Relaxed structures: PdTe2

Superlattices of PdTe2 and PdSe2 were built with (0001) interfaces. Each has n planes of Te and then n of Se, and n was varied. Each stands free: its atoms and lattice relaxed, so the two kinds of layer share one in-plane lattice. The two pure crystals are given unstrained, in the same structure.

PdTe2 (P-3m1), relaxed in r2SCAN+D3(BJ) (our DFT code):
{"group": "P-3m1", "cell": {"a": 4.047, "c": 5.149}, "sites": [["Pd", "1a", 0, 0, 0], ["Te", "2d", "1/3", "2/3", 0.2665]]}

PdTe2 (P-3m1), relaxed in rVV10 (our DFT code):
{"group": "P-3m1", "cell": {"a": 4.134, "c": 5.302}, "sites": [["Pd", "1a", 0, 0, 0], ["Te", "2d", "1/3", "2/3", 0.264]]}

PdTe2 (P-3m1), relaxed in LDA (VASP):
{"group": "P-3m1", "cell": {"a": 4.015, "c": 5.047}, "sites": [["Pd", "1a", 0, 0, 0], ["Te", "2d", "1/3", "2/3", 0.2675]]}

PdTe2 (P-3m1), relaxed in r2SCAN+D3(BJ)+SOC (our DFT code):
{"group": "P-3m1", "cell": {"a": 4.044, "c": 5.18}, "sites": [["Pd", "1a", 0, 0, 0], ["Te", "2d", "1/3", "2/3", 0.2655]]}

PdTe2 (P-3m1), relaxed in HSE06+D3(BJ) (our DFT code):
{"group": "P-3m1", "cell": {"a": 3.996, "c": 4.948}, "sites": [["Pd", "1a", 0, 0, 0], ["Te", "2d", "1/3", "2/3", 0.2724]]}

PdTe2 (P-3m1), relaxed in optB88-vdW (CP2K):
{"group": "P-3m1", "cell": {"a": 4.125, "c": 5.399}, "sites": [["Pd", "1a", 0, 0, 0], ["Te", "2d", "1/3", "2/3", 0.2628]]}

PdTeSe (P3m1), 1 + 1 superlattice, relaxed in r2SCAN+D3(BJ) (our DFT code):
{"group": "P3m1", "cell": {"a": 3.903, "c": 4.972}, "sites": [["Pd", "1a", 0, 0, 0.0095], ["Se", "1c", "2/3", "1/3", 0.2643], ["Te", "1b", "1/3", "2/3", 0.7262]]}

PdTeSe (P3m1), 1 + 1 superlattice, relaxed in rVV10 (our DFT code):
{"group": "P3m1", "cell": {"a": 3.992, "c": 5.092}, "sites": [["Pd", "1a", 0, 0, 0.0095], ["Se", "1c", "2/3", "1/3", 0.2632], ["Te", "1b", "1/3", "2/3", 0.7274]]}

PdTeSe (P3m1), 1 + 1 superlattice, relaxed in LDA (VASP):
{"group": "P3m1", "cell": {"a": 3.878, "c": 4.835}, "sites": [["Pd", "1a", 0, 0, 0.0111], ["Se", "1c", "2/3", "1/3", 0.2665], ["Te", "1b", "1/3", "2/3", 0.7224]]}

PdTeSe (P3m1), 1 + 1 superlattice, relaxed in r2SCAN+D3(BJ)+SOC (our DFT code):
{"group": "P3m1", "cell": {"a": 3.903, "c": 4.982}, "sites": [["Pd", "1a", 0, 0, 0.0097], ["Se", "1c", "2/3", "1/3", 0.2638], ["Te", "1b", "1/3", "2/3", 0.7265]]}

PdTeSe (P3m1), 1 + 1 superlattice, relaxed in HSE06+D3(BJ) (our DFT code):
{"group": "P3m1", "cell": {"a": 3.862, "c": 4.781}, "sites": [["Pd", "1a", 0, 0, 0.0108], ["Se", "1c", "2/3", "1/3", 0.2685], ["Te", "1b", "1/3", "2/3", 0.7207]]}

PdTeSe (P3m1), 1 + 1 superlattice, relaxed in optB88-vdW (CP2K):
{"group": "P3m1", "cell": {"a": 3.979, "c": 5.174}, "sites": [["Pd", "1a", 0, 0, 0.0113], ["Se", "1c", "2/3", "1/3", 0.2593], ["Te", "1b", "1/3", "2/3", 0.7293]]}

PdTeSe (P-3m1), 2 + 2 superlattice, relaxed in r2SCAN+D3(BJ) (our DFT code):
{"group": "P-3m1", "cell": {"a": 3.912, "c": 10.004}, "sites": [["Pd", "2c", 0, 0, 0.2341], ["Se", "2d", "1/3", "2/3", 0.1086], ["Te", "2d", "1/3", "2/3", 0.6274]]}

PdTeSe (P-3m1), 2 + 2 superlattice, relaxed in rVV10 (our DFT code):
{"group": "P-3m1", "cell": {"a": 3.996, "c": 10.261}, "sites": [["Pd", "2c", 0, 0, 0.2331], ["Se", "2d", "1/3", "2/3", 0.1076], ["Te", "2d", "1/3", "2/3", 0.6288]]}

PdTeSe (P-3m1), 2 + 2 superlattice, relaxed in LDA (VASP):
{"group": "P-3m1", "cell": {"a": 3.888, "c": 9.687}, "sites": [["Pd", "2c", 0, 0, 0.233], ["Se", "2d", "1/3", "2/3", 0.1057], ["Te", "2d", "1/3", "2/3", 0.6259]]}

PdTeSe (P-3m1), 2 + 2 superlattice, relaxed in r2SCAN+D3(BJ)+SOC (our DFT code):
{"group": "P-3m1", "cell": {"a": 3.908, "c": 10.063}, "sites": [["Pd", "2c", 0, 0, 0.2332], ["Se", "2d", "1/3", "2/3", 0.1082], ["Te", "2d", "1/3", "2/3", 0.6286]]}

PdTeSe (P3m1), 3 + 3 superlattice, relaxed in r2SCAN+D3(BJ) (our DFT code):
{"group": "P3m1", "cell": {"a": 3.909, "c": 14.926}, "sites": [["Pd", "1a", 0, 0, 0.0162], ["Pd", "1a", 0, 0, 0.3276], ["Pd", "1a", 0, 0, 0.6593], ["Se", "1b", "1/3", "2/3", 0.2458], ["Se", "1c", "2/3", "1/3", 0.1007], ["Se", "1c", "2/3", "1/3", 0.4091], ["Te", "1b", "1/3", "2/3", 0.5626], ["Te", "1b", "1/3", "2/3", 0.9233], ["Te", "1c", "2/3", "1/3", 0.7554]]}

PdTeSe (P3m1), 3 + 3 superlattice, relaxed in rVV10 (our DFT code):
{"group": "P3m1", "cell": {"a": 3.995, "c": 15.312}, "sites": [["Pd", "1a", 0, 0, 0.0169], ["Pd", "1a", 0, 0, 0.3271], ["Pd", "1a", 0, 0, 0.659], ["Se", "1b", "1/3", "2/3", 0.2454], ["Se", "1c", "2/3", "1/3", 0.1015], ["Se", "1c", "2/3", "1/3", 0.4083], ["Te", "1b", "1/3", "2/3", 0.5626], ["Te", "1b", "1/3", "2/3", 0.9245], ["Te", "1c", "2/3", "1/3", 0.7546]]}

PdTeSe (P3m1), 3 + 3 superlattice, relaxed in LDA (VASP):
{"group": "P3m1", "cell": {"a": 3.883, "c": 14.523}, "sites": [["Pd", "1a", 0, 0, 0.0176], ["Pd", "1a", 0, 0, 0.327], ["Pd", "1a", 0, 0, 0.6589], ["Se", "1b", "1/3", "2/3", 0.2444], ["Se", "1c", "2/3", "1/3", 0.1031], ["Se", "1c", "2/3", "1/3", 0.4087], ["Te", "1b", "1/3", "2/3", 0.5605], ["Te", "1b", "1/3", "2/3", 0.9235], ["Te", "1c", "2/3", "1/3", 0.7562]]}

PdTeSe (P3m1), 3 + 3 superlattice, relaxed in r2SCAN+D3(BJ)+SOC (our DFT code):
{"group": "P3m1", "cell": {"a": 3.904, "c": 15.022}, "sites": [["Pd", "1a", 0, 0, 0.0171], ["Pd", "1a", 0, 0, 0.3272], ["Pd", "1a", 0, 0, 0.6589], ["Se", "1b", "1/3", "2/3", 0.2457], ["Se", "1c", "2/3", "1/3", 0.1012], ["Se", "1c", "2/3", "1/3", 0.4085], ["Te", "1b", "1/3", "2/3", 0.5623], ["Te", "1b", "1/3", "2/3", 0.9244], ["Te", "1c", "2/3", "1/3", 0.7548]]}

PdTeSe (P-3m1), 4 + 4 superlattice, relaxed in r2SCAN+D3(BJ) (our DFT code):
{"group": "P-3m1", "cell": {"a": 3.908, "c": 19.999}, "sites": [["Pd", "1a", 0, 0, 0], ["Pd", "1b", 0, 0, 0.5], ["Pd", "2c", 0, 0, 0.2329], ["Se", "2d", "1/3", "2/3", 0.1701], ["Se", "2d", "1/3", "2/3", 0.9399], ["Te", "2d", "1/3", "2/3", 0.4275], ["Te", "2d", "1/3", "2/3", 0.6975]]}

PdTeSe (P-3m1), 4 + 4 superlattice, relaxed in rVV10 (our DFT code):
{"group": "P-3m1", "cell": {"a": 3.995, "c": 20.469}, "sites": [["Pd", "1a", 0, 0, 0], ["Pd", "1b", 0, 0, 0.5], ["Pd", "2c", 0, 0, 0.2319], ["Se", "2d", "1/3", "2/3", 0.169], ["Se", "2d", "1/3", "2/3", 0.9398], ["Te", "2d", "1/3", "2/3", 0.4278], ["Te", "2d", "1/3", "2/3", 0.6988]]}

PdTeSe (P-3m1), 4 + 4 superlattice, relaxed in LDA (VASP):
{"group": "P-3m1", "cell": {"a": 3.881, "c": 19.452}, "sites": [["Pd", "1a", 0, 0, 0], ["Pd", "1b", 0, 0, 0.5], ["Pd", "2c", 0, 0, 0.231], ["Se", "2d", "1/3", "2/3", 0.1674], ["Se", "2d", "1/3", "2/3", 0.9394], ["Te", "2d", "1/3", "2/3", 0.4265], ["Te", "2d", "1/3", "2/3", 0.6984]]}

PdTeSe (P-3m1), 4 + 4 superlattice, relaxed in r2SCAN+D3(BJ)+SOC (our DFT code):
{"group": "P-3m1", "cell": {"a": 3.904, "c": 20.11}, "sites": [["Pd", "1a", 0, 0, 0], ["Pd", "1b", 0, 0, 0.5], ["Pd", "2c", 0, 0, 0.232], ["Se", "2d", "1/3", "2/3", 0.1695], ["Se", "2d", "1/3", "2/3", 0.9401], ["Te", "2d", "1/3", "2/3", 0.4277], ["Te", "2d", "1/3", "2/3", 0.6986]]}

PdSe2 (P-3m1), relaxed in LDA (VASP):
{"group": "P-3m1", "cell": {"a": 3.731, "c": 4.673}, "sites": [["Pd", "1a", 0, 0, 0], ["Se", "2d", "1/3", "2/3", 0.2725]]}

PdSe2 (P-3m1), relaxed in r2SCAN+D3(BJ)+SOC (our DFT code):
{"group": "P-3m1", "cell": {"a": 3.746, "c": 4.89}, "sites": [["Pd", "1a", 0, 0, 0], ["Se", "2d", "1/3", "2/3", 0.2648]]}

PdSe2 (P-3m1), relaxed in optB88-vdW (CP2K):
{"group": "P-3m1", "cell": {"a": 3.811, "c": 5.027}, "sites": [["Pd", "1a", 0, 0, 0], ["Se", "2d", "1/3", "2/3", 0.2641]]}
